Triclinic GeCr2VSe4S2 from first principles

GeCr2VSe4S2 was modelled from GeCr2VSe6 (R3) by replacing 33.3% of the Se by S in an ordered pattern.

How was it computed?
Structure relaxed by PBEsol in the program GPAW. Also run on that structure: r2SCAN (VASP). Relaxed separately: the machine-learned potential MACE-MPA-0.

Computing times, on virtual CPUs of a shared AMD EPYC server
Method | k-points | One run
PBEsol (GPAW) | 6×6×6 | 7.3 min on 8 CPUs
r2SCAN (VASP) | 6×6×6 | not given
HSE06 (VASP) | 3×3×3 | not given
MACE-MPA-0 | n/a | under 1 s on 1 CPU
PBEsol+DMFT (w2dynamics) | 6×8×6 | not given
One run is the wall time to compute the 10-atom cell from scratch, at fixed geometry with those k-points, plus any analysis of its bands, orbitals and charges, which differs between methods. DMFT's k-points and times are for primitive cells, which can have fewer atoms, and one run covers its bands and all the iterations of its loop.

The formation energy's elemental references include the S8 molecule. Bulk GeCr2VSe4S2 was computed with parallel spins. At its relaxed geometry under PBEsol, one antiparallel start ends about 80 meV per magnetic atom higher, and no other order was tried.

What does the calculation predict?
Formation energy (eV/atom): PBEsol gives −0.497, MACE-MPA-0 gives −0.471
Spin moment per atom (μB): PBEsol gives 0.73, r2SCAN gives 0.75
Volume per atom (Å³): PBEsol gives 18.88, MACE-MPA-0 gives 19.98
Bulk modulus (GPa): MACE-MPA-0 gives 62

It has no band gap in PBEsol, and the states at the Fermi level are mainly V d and Cr d. Dynamical mean-field theory (PBEsol+DMFT in w2dynamics; U = 4.5 eV and J = 0.7 eV on Cr d; U = 4.9 eV and J = 0.64 eV on V d; a static U of 3 eV on S p and 3 eV on Se p) describes the paramagnet at 600 K. Such results depend on U and J, and some true Mott insulators stay metals. The paramagnet is a bad metal, in which d electrons of V and Cr scatter too strongly to form quasiparticles, so it has no mass enhancement. It has unscreened d moments of up to 3.1 μB.

What is known of its stability?
At 0 K, MACE-MPA-0 finds no imaginary vibration in a supercell of 80 atoms. Its PBEsol energy of mixing from GeCr2VSe6 and GeCr2VS6 in the R3 structure is +13 meV/atom.

Where are the atoms?
The crystal is triclinic (P1). Its primitive cell in fractional coordinates:
a, b, c = 6.591, 6.715, 6.585 Å; α, β, γ = 56.14°, 56.91°, 56.09°
V 0.3291 0.3103 0.2862
Cr 0.0039 0.9977 0.9984
Cr 0.4974 0.5027 0.5105
Ge 0.78 0.8018 0.8256
S 0.6009 0.2223 0.8998
S 0.3793 0.7112 0.1234
Se 0.2294 0.91 0.5874
Se 0.9007 0.598 0.2328
Se 0.1107 0.3869 0.7162
Se 0.7301 0.1207 0.381